Computed properties of Zr2Ni2Au (P4/mbm)

The starting structure is a calculated one from the Open Quantum Materials Database.

Method
We optimised the atoms and lattice with plane-wave r2SCAN in our DFT code, keeping the symmetry. We then ran the hybrid HSE06 (our DFT code) on the result. For comparison we relaxed it with PBEsol (our DFT code).

Computing times, on virtual CPUs of a shared AMD EPYC server
Method | k-points | One run
r2SCAN (our DFT code) | 4×4×9 | 48 s on 1 CPU
r2SCAN (VASP) | 4×4×9 | not given
PBEsol (our DFT code) | 4×4×9 | 38 s on 1 CPU
r2SCAN (our DFT code, second run) | 4×4×9 | 35 s on 1 CPU
HSE06 (our DFT code) | 4×4×9 | 70 s on 4 CPUs
HSE12s (our DFT code) | 4×4×9 | 84 s on 4 CPUs
One run is the wall time to compute the 10-atom cell from scratch, at fixed geometry with those k-points, plus any analysis of its bands, orbitals and charges, which differs between methods.

The properties listed below are for a state with no moment on Ni. HSE06 tends to make a metal's bands too wide and its moments too large, so a GGA is often nearer to measurement. The density of states is a broadened average over interpolated bands, and can be 20% or more from the value at the Fermi level itself.

Structure
data_Zr2Ni2Au
_symmetry_space_group_name_H-M 'P4/mbm'
_symmetry_Int_Tables_number 127
_cell_length_a 7
_cell_length_b 7
_cell_length_c 3.315
_cell_angle_alpha 90
_cell_angle_beta 90
_cell_angle_gamma 90
loop_
_atom_site_label
_atom_site_fract_x
_atom_site_fract_y
_atom_site_fract_z
Ni1 0.1242 0.3758 0.5
Zr1 0.3261 0.1739 0
Au1 0 0 0.5

Properties
Formation energy (eV/atom): r2SCAN gives −0.574, PBEsol gives −0.593
Volume per atom (Å³): r2SCAN gives 16.24, PBEsol gives 15.89
Bulk modulus (GPa): PBEsol gives 167
Density of states at E_F (states/eV per atom): r2SCAN gives 0.59, HSE06 gives 0.38, PBEsol gives 0.64
Shear modulus (GPa): PBEsol gives 71
Debye temperature from elasticity (K): PBEsol gives 346

It has no band gap in r2SCAN, and the states at the Fermi level are mainly Zr d and Ni d. It has none in HSE06 or HSE12s either. The force field EAM disagrees on the shear modulus, giving 35 GPa.

Stability
At 0 K, PBEsol finds no imaginary vibration at the zone centre, though the machine-learned potential PET-OMat-S finds it unstable, with imaginary vibration in a supercell of 40 atoms (down to 45i cm⁻¹).